Relaxed structures: ScAl2B3N6

In ScAl2B3N6, one Al atom in 6 (site 2 of 2) was replaced by Zn, Ge or Sn. All runs used one cell of 36 atoms, in which the atoms and the lattice relaxed.

ScAl2B3N6 (Cm), relaxed in HSE06:
{"group": "Cm", "cell": {"a": 10.977, "b": 2.867, "c": 6.659, "beta": 104.78}, "sites": [["Al", "2a", 0.0931, 0, 0.232], ["Al", "2a", 0.2251, 0.5, 0.952], ["B", "2a", 0.0489, 0, 0.6066], ["B", "2a", 0.4013, 0, 0.262], ["B", "2a", 0.446, 0, 0.8848], ["N", "2a", 0.0518, 0.5, 0.7533], ["N", "2a", 0.1599, 0, 0.5147], ["N", "2a", 0.2522, 0, 0.141], ["N", "2a", 0.365, 0.5, 0.838], ["N", "2a", 0.4334, 0.5, 0.4008], ["N", "2a", 0.4979, 0, 0.1217], ["Sc", "2a", 0.2854, 0.5, 0.5331]]}

ScAl2B3N6 (Cm), relaxed in r2SCAN+rVV10:
{"group": "Cm", "cell": {"a": 10.977, "b": 2.873, "c": 6.68, "beta": 104.88}, "sites": [["Al", "2a", 0.0939, 0, 0.2319], ["Al", "2a", 0.2245, 0.5, 0.9519], ["B", "2a", 0.0491, 0, 0.6057], ["B", "2a", 0.4009, 0, 0.2614], ["B", "2a", 0.4461, 0, 0.8853], ["N", "2a", 0.0518, 0.5, 0.7534], ["N", "2a", 0.16, 0, 0.5142], ["N", "2a", 0.2515, 0, 0.1399], ["N", "2a", 0.3645, 0.5, 0.8392], ["N", "2a", 0.4332, 0.5, 0.4004], ["N", "2a", 0.4984, 0, 0.1221], ["Sc", "2a", 0.2862, 0.5, 0.5344]]}

Zn substituting for Al (site 2 of 2) in ScAl2B3N6 (Cm), 1 in 6, spin-polarized, relaxed in HSE06:
36
Lattice="1.764 0 -6.3478 -5.602 -4.264 -0.0342 -5.602 4.264 -0.0342" pbc="T T T"
Al -6.484 0.001 -6.059
Al -0.832 1.421 -6.057
Al -0.882 -1.422 -6.025
B -3.46 -2.843 -5.635
B -3.416 0.022 -5.619
B -3.416 2.821 -5.619
N -8.239 -0.013 -5.351
N -2.637 -1.408 -5.317
N -2.587 1.421 -5.302
N -4.839 0.004 -4.856
N -4.839 2.839 -4.856
N -4.854 -2.843 -4.83
B -5.068 -1.407 -3.91
B 0.534 -0.014 -3.876
B -5.065 1.421 -3.919
Sc -7.848 0.008 -3.371
N -6.477 1.421 -3.435
N -6.458 -1.396 -3.336
Sc -2.246 -1.429 -3.336
N -0.856 -0.025 -3.302
Sc -2.2 1.421 -3.339
N -4.169 -1.412 -2.591
N -9.771 -0.009 -2.625
N -4.115 1.421 -2.627
B -4.086 -2.843 -1.685
B -4.023 0.033 -1.728
B -4.023 2.809 -1.728
Al -6.219 -1.386 -1.515
Al -0.617 -0.036 -1.481
Zn -6.41 1.421 -1.468
N -8.153 -1.414 -0.976
N -2.551 -0.008 -0.942
N -8.344 1.421 -0.91
N -5.398 -2.843 -0.806
N -5.266 0.015 -0.791
N -5.266 2.827 -0.791

Zn substituting for Al (site 2 of 2) in ScAl2B3N6 (Cm), 1 in 6, spin-polarized, relaxed in PBEsol:
36
Lattice="1.7713 0 -6.3113 -5.6367 -4.2559 -0.0373 -5.6367 4.2559 -0.0373" pbc="T T T"
Al -0.894 -1.423 -5.979
Al -6.531 0.004 -6.016
Al -0.85 1.419 -6.021
B -3.471 -2.837 -5.588
B -3.435 0.015 -5.59
B -3.435 2.823 -5.59
N -2.656 -1.414 -5.256
N -8.293 -0.005 -5.293
N -2.61 1.419 -5.27
N -4.886 -2.837 -4.816
N -4.866 0.001 -4.84
N -4.866 2.836 -4.84
B -5.096 -1.407 -3.908
B 0.541 -0.012 -3.87
B -5.08 1.419 -3.91
N -6.498 1.419 -3.427
N -6.497 -1.393 -3.339
Sc -2.254 -1.433 -3.265
Sc -7.89 0.014 -3.302
N -0.86 -0.026 -3.301
Sc -2.218 1.419 -3.306
N -4.206 -1.413 -2.597
N -9.843 -0.006 -2.634
N -4.146 1.419 -2.627
B -4.12 -2.837 -1.697
B -4.065 0.029 -1.734
B -4.065 2.808 -1.734
Al -6.271 -1.384 -1.5
Al -0.634 -0.035 -1.463
Zn -6.432 1.419 -1.447
N -8.217 -1.407 -0.993
N -2.58 -0.011 -0.956
N -8.397 1.419 -0.936
N -5.418 -2.837 -0.8
N -5.303 0.005 -0.795
N -5.303 2.832 -0.795

Zn substituting for Al (site 2 of 2) in ScAl2B3N6 (Cm), 1 in 6, spin-polarized, relaxed in r2SCAN:
36
Lattice="1.7736 0 -6.3703 -5.6073 -4.2861 -0.0273 -5.6073 4.2861 -0.0273" pbc="T T T"
Al -6.479 0.002 -6.077
Al -0.828 1.429 -6.08
Al -0.871 -1.431 -6.05
B -3.457 -2.857 -5.65
B -3.416 0.019 -5.645
B -3.416 2.838 -5.645
N -8.231 -0.011 -5.356
N -2.624 -1.418 -5.329
N -2.581 1.429 -5.331
N -4.842 0.004 -4.87
N -4.842 2.853 -4.87
N -4.858 -2.857 -4.845
B -5.072 -1.415 -3.909
B 0.535 -0.013 -3.882
B -5.059 1.429 -3.919
Sc -7.847 0.011 -3.369
N -6.465 1.429 -3.426
Sc -2.203 1.429 -3.365
N -6.459 -1.405 -3.327
Sc -2.239 -1.44 -3.341
N -0.852 -0.024 -3.3
N -4.163 -1.421 -2.601
N -9.77 -0.008 -2.628
N -4.11 1.429 -2.628
B -4.083 -2.857 -1.684
B -4.031 0.03 -1.725
B -4.031 2.827 -1.725
Al -6.238 -1.397 -1.5
Al -0.631 -0.032 -1.472
Zn -6.4 1.429 -1.459
N -8.16 -1.42 -0.957
N -2.553 -0.008 -0.93
N -8.345 1.429 -0.902
N -5.4 -2.857 -0.805
N -5.283 0.003 -0.796
N -5.283 2.855 -0.796

Zn substituting for Al (site 2 of 2) in ScAl2B3N6 (Cm), 1 in 6, spin-polarized, relaxed in r2SCAN+rVV10:
36
Lattice="1.7727 0 -6.3501 -5.6091 -4.2755 -0.0285 -5.6091 4.2755 -0.0285" pbc="T T T"
Al -6.481 0.002 -6.056
Al -0.829 1.425 -6.059
Al -0.872 -1.427 -6.027
B -3.456 -2.85 -5.63
B -3.415 0.019 -5.624
B -3.415 2.831 -5.624
N -2.625 -1.415 -5.309
N -8.234 -0.011 -5.338
N -2.58 1.425 -5.309
N -4.843 0.003 -4.858
N -4.843 2.847 -4.858
N -4.86 -2.85 -4.832
B -5.074 -1.412 -3.904
B 0.535 -0.013 -3.875
B -5.063 1.425 -3.912
N -6.47 1.425 -3.42
N -6.462 -1.401 -3.324
Sc -2.243 -1.436 -3.321
Sc -7.852 0.011 -3.349
N -0.853 -0.024 -3.296
Sc -2.205 1.425 -3.344
N -4.17 -1.417 -2.595
N -9.779 -0.008 -2.623
N -4.117 1.425 -2.624
B -4.088 -2.85 -1.683
B -4.035 0.031 -1.724
B -4.035 2.82 -1.724
Al -6.238 -1.392 -1.498
Al -0.629 -0.033 -1.47
Zn -6.404 1.425 -1.455
N -8.161 -1.417 -0.963
N -2.552 -0.009 -0.934
N -8.347 1.425 -0.906
N -5.402 -2.85 -0.803
N -5.283 0.006 -0.793
N -5.283 2.844 -0.793

Ge substituting for Al (site 2 of 2) in ScAl2B3N6 (Cm), 1 in 6, spin-polarized, relaxed in HSE06:
36
Lattice="1.7658 0 -6.4626 -5.5209 -4.2718 -0.0112 -5.5209 4.2718 -0.0112" pbc="T T T"
Al -0.777 1.424 -6.163
Al -0.803 -1.395 -6.097
Al -6.324 -0.029 -6.108
B -3.371 -2.848 -5.745
B -3.351 0.01 -5.726
B -3.351 2.837 -5.726
N -2.562 -1.411 -5.472
N -8.083 -0.013 -5.483
N -2.54 1.424 -5.473
N -4.745 -2.848 -4.869
N -4.733 0.011 -4.854
N -4.733 2.837 -4.854
B -4.996 -1.402 -3.918
B 0.525 -0.022 -3.907
B -4.939 1.424 -3.879
Sc -2.323 -1.468 -3.488
Sc -7.844 0.044 -3.499
Sc -2.172 1.424 -3.517
N -6.377 -1.388 -3.383
N -0.856 -0.036 -3.372
N -6.315 1.424 -3.294
N -4.108 -1.409 -2.551
N -9.629 -0.015 -2.562
N -3.995 1.424 -2.584
B -3.989 -2.848 -1.712
B -3.928 0.02 -1.714
B -3.928 2.828 -1.714
Al -6.141 -1.424 -1.565
Al -0.62 0 -1.554
Ge -6.232 1.424 -1.485
N -8.04 -1.411 -0.913
N -2.519 -0.013 -0.902
N -8.054 1.424 -0.855
N -5.299 -2.848 -0.809
N -5.298 0.016 -0.809
N -5.298 2.832 -0.809

Ge substituting for Al (site 2 of 2) in ScAl2B3N6 (Cm), 1 in 6, spin-polarized, relaxed in PBEsol:
36
Lattice="1.7766 0 -6.4393 -5.5521 -4.2658 -0.0105 -5.5521 4.2658 -0.0105" pbc="T T T"
Al -0.806 -1.392 -6.06
Al -6.358 -0.029 -6.07
Al -0.782 1.422 -6.124
B -3.383 -2.844 -5.713
B -3.365 0.012 -5.694
B -3.365 2.832 -5.694
N -2.577 -1.411 -5.437
N -8.129 -0.011 -5.448
N -2.557 1.422 -5.445
N -4.759 -2.844 -4.85
N -4.749 0.011 -4.836
N -4.749 2.833 -4.836
B -5.01 -1.406 -3.913
B 0.542 -0.016 -3.903
B -4.963 1.422 -3.876
Sc -2.328 -1.446 -3.453
Sc -7.88 0.024 -3.464
Sc -2.204 1.422 -3.482
N -6.404 -1.39 -3.395
N -0.852 -0.032 -3.384
N -6.359 1.422 -3.312
N -9.684 -0.009 -2.559
N -4.04 1.422 -2.572
N -4.132 -1.413 -2.548
B -4.012 -2.844 -1.711
B -3.954 0.019 -1.717
B -3.954 2.825 -1.717
Al -6.187 -1.426 -1.562
Al -0.635 0.004 -1.551
Ge -6.272 1.422 -1.485
N -8.091 -1.41 -0.921
N -2.539 -0.012 -0.911
N -8.113 1.422 -0.857
N -5.322 -2.844 -0.801
N -5.323 0.01 -0.802
N -5.323 2.834 -0.802

Ge substituting for Al (site 2 of 2) in ScAl2B3N6 (Cm), 1 in 6, spin-polarized, relaxed in r2SCAN:
36
Lattice="1.7795 0 -6.5084 -5.5186 -4.2879 0.0011 -5.5186 4.2879 0.0011" pbc="T T T"
Al -0.756 1.429 -6.201
Al -0.781 -1.401 -6.139
Al -6.299 -0.029 -6.138
B -3.358 -2.859 -5.785
B -3.335 0.012 -5.762
B -3.335 2.847 -5.762
N -2.539 -1.414 -5.518
N -8.058 -0.015 -5.517
N -2.518 1.429 -5.516
N -4.732 -2.859 -4.89
N -4.72 0.011 -4.871
N -4.72 2.848 -4.871
B -4.992 -1.401 -3.918
B 0.527 -0.028 -3.919
B -4.931 1.429 -3.879
Sc -2.17 1.429 -3.553
Sc -2.325 -1.473 -3.531
Sc -7.844 0.044 -3.53
N -6.37 -1.39 -3.38
N -0.851 -0.04 -3.381
N -6.308 1.429 -3.296
N -4.093 -1.414 -2.55
N -3.98 1.429 -2.585
N -9.612 -0.016 -2.549
B -3.982 -2.859 -1.708
B -3.912 0.02 -1.712
B -3.912 2.839 -1.712
Al -6.148 -1.428 -1.558
Al -0.63 -0.001 -1.559
Ge -6.237 1.429 -1.483
N -8.029 -1.418 -0.888
N -2.511 -0.011 -0.889
N -5.303 -2.859 -0.808
N -5.301 0.016 -0.805
N -8.05 1.429 -0.83
N -5.301 2.843 -0.805

Ge substituting for Al (site 2 of 2) in ScAl2B3N6 (Cm), 1 in 6, spin-polarized, relaxed in r2SCAN+rVV10:
36
Lattice="1.7791 0 -6.4898 -5.5186 -4.28 0.0008 -5.5186 4.28 0.0008" pbc="T T T"
Al -0.755 1.427 -6.181
Al -0.78 -1.398 -6.118
Al -6.299 -0.029 -6.117
B -3.356 -2.853 -5.766
B -3.334 0.012 -5.744
B -3.334 2.841 -5.744
N -2.538 -1.412 -5.499
N -8.057 -0.015 -5.498
N -2.517 1.427 -5.498
N -4.729 -2.853 -4.875
N -4.718 0.011 -4.858
N -4.718 2.842 -4.858
B -4.99 -1.401 -3.911
B 0.529 -0.026 -3.911
B -4.931 1.427 -3.873
Sc -2.326 -1.468 -3.513
Sc -7.844 0.041 -3.512
Sc -2.174 1.427 -3.536
N -6.37 -1.388 -3.377
N -0.851 -0.038 -3.377
N -6.311 1.427 -3.294
N -3.986 1.427 -2.578
N -4.097 -1.411 -2.544
N -9.615 -0.015 -2.543
B -3.983 -2.853 -1.704
B -3.915 0.019 -1.709
B -3.915 2.834 -1.709
Al -6.148 -1.426 -1.556
Al -0.629 -0.001 -1.556
Ge -6.237 1.427 -1.481
N -8.028 -1.415 -0.89
N -2.51 -0.012 -0.891
N -5.302 -2.853 -0.804
N -5.301 0.016 -0.803
N -8.05 1.427 -0.83
N -5.301 2.838 -0.803

Sn substituting for Al (site 2 of 2) in ScAl2B3N6 (Cm), 1 in 6, spin-polarized, relaxed in HSE06:
36
Lattice="1.7767 0 -6.4874 -5.574 -4.3109 -0.0163 -5.574 4.3109 -0.0163" pbc="T T T"
Al -0.832 1.437 -6.154
Al -0.829 -1.417 -6.111
Al -6.403 -0.02 -6.127
B -3.404 -2.874 -5.759
B -3.384 -0.018 -5.746
B -3.384 2.892 -5.746
N -2.591 -1.43 -5.474
N -8.165 -0.007 -5.49
N -2.586 1.437 -5.482
N -4.79 -2.874 -4.88
N -4.778 0.01 -4.92
N -4.778 2.864 -4.92
B -5.028 1.437 -4.025
B -5.023 -1.489 -3.901
B 0.551 0.052 -3.885
Sc -7.837 -0.088 -3.552
N -6.489 1.437 -3.587
Sc -2.263 -1.349 -3.535
Sc -2.36 1.437 -3.464
N -6.388 -1.45 -3.35
N -0.814 0.013 -3.334
N -4.067 -1.482 -2.582
N -9.641 0.045 -2.598
N -4.191 1.437 -2.609
B -4.02 -2.874 -1.698
B -3.958 -0.093 -1.718
B -3.958 2.967 -1.718
Sn -6.244 1.437 -1.575
Al -6.243 -1.483 -1.527
Al -0.669 0.046 -1.511
N -8.126 -1.425 -0.917
N -2.552 -0.012 -0.901
N -5.348 -2.874 -0.795
N -5.279 -0.104 -0.797
N -8.229 1.437 -0.819
N -5.279 2.978 -0.797

Sn substituting for Al (site 2 of 2) in ScAl2B3N6 (Cm), 1 in 6, spin-polarized, relaxed in PBEsol:
36
Lattice="1.7859 0 -6.4152 -5.6356 -4.2953 -0.0252 -5.6356 4.2953 -0.0252" pbc="T T T"
Al -0.842 1.432 -6.09
Al -0.867 -1.414 -6.01
Al -6.502 -0.018 -6.036
B -3.463 -2.864 -5.686
B -3.42 -0.024 -5.669
B -3.42 2.888 -5.669
N -2.648 -1.425 -5.386
N -8.284 -0.007 -5.411
N -2.615 1.432 -5.398
N -4.821 0.002 -4.88
N -4.821 2.861 -4.88
N -4.857 -2.864 -4.85
B -5.049 1.432 -3.992
B -5.085 -1.45 -3.905
B 0.551 0.018 -3.879
N -6.514 1.432 -3.611
Sc -7.955 -0.018 -3.458
N -6.483 -1.424 -3.37
Sc -2.32 -1.414 -3.433
Sc -2.301 1.432 -3.411
N -0.847 -0.008 -3.345
N -4.164 -1.456 -2.58
N -9.8 0.024 -2.605
N -4.193 1.432 -2.604
B -4.095 -2.864 -1.7
B -4.006 -0.059 -1.724
B -4.006 2.923 -1.724
Sn -6.334 1.432 -1.557
Al -6.302 -1.458 -1.531
Al -0.667 0.026 -1.506
N -8.218 -1.412 -0.941
N -2.582 -0.02 -0.916
N -5.415 -2.864 -0.795
N -5.309 -0.094 -0.789
N -8.372 1.432 -0.837
N -5.309 2.958 -0.789

Sn substituting for Al (site 2 of 2) in ScAl2B3N6 (Cm), 1 in 6, spin-polarized, relaxed in r2SCAN:
36
Lattice="1.7881 0 -6.5352 -5.5678 -4.334 -0.0048 -5.5678 4.334 -0.0048" pbc="T T T"
Al -0.805 -1.429 -6.154
Al -6.373 -0.015 -6.159
Al -0.814 1.445 -6.201
B -3.388 -2.889 -5.795
B -3.369 -0.017 -5.788
B -3.369 2.906 -5.788
N -2.568 -1.435 -5.519
N -8.136 -0.01 -5.524
N -2.561 1.445 -5.528
N -4.759 0.019 -4.952
N -4.759 2.871 -4.952
N -4.778 -2.889 -4.89
B -5.016 1.445 -4.052
B -5.018 -1.516 -3.89
B 0.55 0.071 -3.885
Sc -2.262 -1.358 -3.575
Sc -7.83 -0.087 -3.58
N -6.478 1.445 -3.621
Sc -2.359 1.445 -3.511
N -6.379 -1.463 -3.341
N -0.811 0.018 -3.336
N -4.049 -1.498 -2.579
N -9.617 0.053 -2.584
N -4.182 1.445 -2.62
B -4.005 -2.889 -1.69
B -3.942 -0.109 -1.709
B -3.942 2.998 -1.709
Sn -6.226 1.445 -1.598
Al -6.249 -1.489 -1.515
Al -0.681 0.044 -1.51
N -8.113 -1.43 -0.89
N -2.545 -0.015 -0.885
N -5.355 -2.889 -0.787
N -5.273 -0.108 -0.796
N -8.217 1.445 -0.797
N -5.273 2.998 -0.796

Sn substituting for Al (site 2 of 2) in ScAl2B3N6 (Cm), 1 in 6, spin-polarized, relaxed in r2SCAN+rVV10:
36
Lattice="1.7876 0 -6.5119 -5.5721 -4.3223 -0.0063 -5.5721 4.3223 -0.0063" pbc="T T T"
Al -0.815 1.441 -6.175
Al -0.808 -1.423 -6.128
Al -6.381 -0.018 -6.134
B -3.392 -2.882 -5.774
B -3.371 -0.017 -5.764
B -3.371 2.899 -5.764
N -2.572 -1.431 -5.497
N -8.144 -0.01 -5.503
N -2.565 1.441 -5.503
N -4.781 -2.882 -4.88
N -4.763 0.014 -4.934
N -4.763 2.868 -4.934
B -5.018 1.441 -4.036
B -5.02 -1.503 -3.889
B 0.552 0.062 -3.882
Sc -2.267 -1.356 -3.553
Sc -7.839 -0.085 -3.56
N -6.482 1.441 -3.611
Sc -2.358 1.441 -3.486
N -6.385 -1.456 -3.34
N -0.812 0.015 -3.334
N -4.059 -1.491 -2.575
N -9.631 0.05 -2.581
N -4.186 1.441 -2.612
B -4.013 -2.882 -1.689
B -3.948 -0.103 -1.709
B -3.948 2.984 -1.709
Sn -6.238 1.441 -1.588
Al -6.251 -1.484 -1.515
Al -0.679 0.043 -1.508
N -8.118 -1.427 -0.895
N -2.546 -0.014 -0.888
N -5.357 -2.882 -0.787
N -5.276 -0.107 -0.793
N -8.226 1.441 -0.797
N -5.276 2.988 -0.793
